Orthorhombic Co3NiSi2 from first principles

This crystal was derived from Ir3NiSi2 (P-4m2) by rearranging the Ni and Ir atoms into a pattern of space group Fmmm, then replacing Ir by Co.

Method
Structure relaxed by PBEsol in the program VASP. Also run on that structure: TASK (VASP). Relaxed separately: the machine-learned potential PET-OMat-S and r2SCAN (VASP).

Computing times, on virtual CPUs of a shared Intel Xeon server
Method | k-points | One run
PBEsol (VASP) | 6×6×6 | 3.7 min on 1 CPU
r2SCAN (VASP) | 6×6×6 | 72 s on 16 CPUs
TASK (VASP) | 6×6×6 | 27 min on 2 CPUs
PET-OMat-S | n/a | under 1 s on 1 CPU
One run is the wall time to compute the 12-atom cell from scratch, at fixed geometry with those k-points, plus any analysis of its bands, orbitals and charges, which differs between methods.

The properties listed below are for a state with no moment on Co or Ni. TASK is a meta-GGA for band gaps, whose exchange depends strongly on the kinetic energy density, with LDA correlation. The density of states is a broadened average over interpolated bands, and can be 20% or more from the value at the Fermi level itself.

Structure
data_Co3NiSi2
_symmetry_space_group_name_H-M 'Fmmm'
_symmetry_Int_Tables_number 69
_cell_length_a 7.367
_cell_length_b 7.38
_cell_length_c 10.445
_cell_angle_alpha 90
_cell_angle_beta 90
_cell_angle_gamma 90
loop_
_atom_site_label
_atom_site_fract_x
_atom_site_fract_y
_atom_site_fract_z
Si1 0.2429 0 0
Si2 0 0.25 0.25
Ni1 0 0 0.3776
Co1 0 0 0.1281
Co2 0.25 0.25 0.1248

Properties
Property | PBEsol | PET-OMat-S | r2SCAN | TASK
Formation energy (eV/atom) | −0.312 | −0.288 | −0.170 | n/a
Volume per atom (Å³) | 11.83 | 12.26 | 11.90 | n/a
Bulk modulus (GPa) | n/a | 171 | n/a | n/a
Density of states within 0.4 eV of E_F (states/eV per atom) | 1.15 | n/a | 0.96 | 0.97

It has no band gap in PBEsol, and the states at the Fermi level are mainly Co d.

Stability
At 0 K, PET-OMat-S finds no imaginary vibration in a supercell of 48 atoms.